Relaxed structures: In6GaP4As3

In In6GaP4As3, every In atom was replaced by Al or Sb. Each began in the structure of In6GaP4As3, and the atoms and the lattice relaxed within its symmetry.

In6GaP4As3 (R3m), relaxed in r2SCAN+D3(BJ)-ATM:
{"group": "R3m", "cell": {"a": 4.177, "c": 71.744}, "sites": [["As", "3a", 0, 0, 0.0344], ["As", "3a", 0, 0, 0.3233], ["As", "3a", 0, 0, 0.8927], ["Ga", "3a", 0, 0, 0.0004], ["In", "3a", 0, 0, 0.1421], ["In", "3a", 0, 0, 0.2865], ["In", "3a", 0, 0, 0.4282], ["In", "3a", 0, 0, 0.5726], ["In", "3a", 0, 0, 0.7143], ["In", "3a", 0, 0, 0.8561], ["P", "3a", 0, 0, 0.1777], ["P", "3a", 0, 0, 0.4637], ["P", "3a", 0, 0, 0.6081], ["P", "3a", 0, 0, 0.7498]]}

Al6GaP4As3 (R3m), relaxed in r2SCAN+D3(BJ)-ATM:
{"group": "R3m", "cell": {"a": 3.919, "c": 67.185}, "sites": [["Al", "3a", 0, 0, 0.1425], ["Al", "3a", 0, 0, 0.2846], ["Al", "3a", 0, 0, 0.4292], ["Al", "3a", 0, 0, 0.5715], ["Al", "3a", 0, 0, 0.716], ["Al", "3a", 0, 0, 0.8557], ["As", "3a", 0, 0, 0.0367], ["As", "3a", 0, 0, 0.3211], ["As", "3a", 0, 0, 0.8921], ["Ga", "3a", 0, 0, 0.0004], ["P", "3a", 0, 0, 0.1777], ["P", "3a", 0, 0, 0.4645], ["P", "3a", 0, 0, 0.6067], ["P", "3a", 0, 0, 0.7513]]}
